Relaxed structures: WMoO4

Biaxial strain was applied to WMoO4 in the (0001) plane. Positive strain is tensile. The atoms and the rest of the lattice relaxed, so that the only stress is the imposed one.

WMoO4 (P-6m2), +1% biaxial strain in the (0001) plane, relaxed in PBE+D3(BJ) (GPAW):
{"group": "P-6m2", "cell": {"a": 2.845, "c": 9.969}, "sites": [["Mo", "1a", 0, 0, 0], ["O", "2g", 0, 0, 0.3767], ["O", "2h", "1/3", "2/3", 0.1218], ["W", "1d", "1/3", "2/3", 0.5]]}

WMoO4 (P-6m2), +2% biaxial strain in the (0001) plane, relaxed in PBE+D3(BJ) (GPAW):
{"group": "P-6m2", "cell": {"a": 2.873, "c": 9.937}, "sites": [["Mo", "1a", 0, 0, 0], ["O", "2g", 0, 0, 0.377], ["O", "2h", "1/3", "2/3", 0.1216], ["W", "1d", "1/3", "2/3", 0.5]]}

WMoO4 (P-6m2), +2% biaxial strain in the (0001) plane, other dimensions held, relaxed in PBE+D3(BJ) (GPAW):
{"group": "P-6m2", "cell": {"a": 2.873, "c": 10.003}, "sites": [["Mo", "1a", 0, 0, 0], ["O", "2g", 0, 0, 0.3777], ["O", "2h", "1/3", "2/3", 0.1208], ["W", "1d", "1/3", "2/3", 0.5]]}
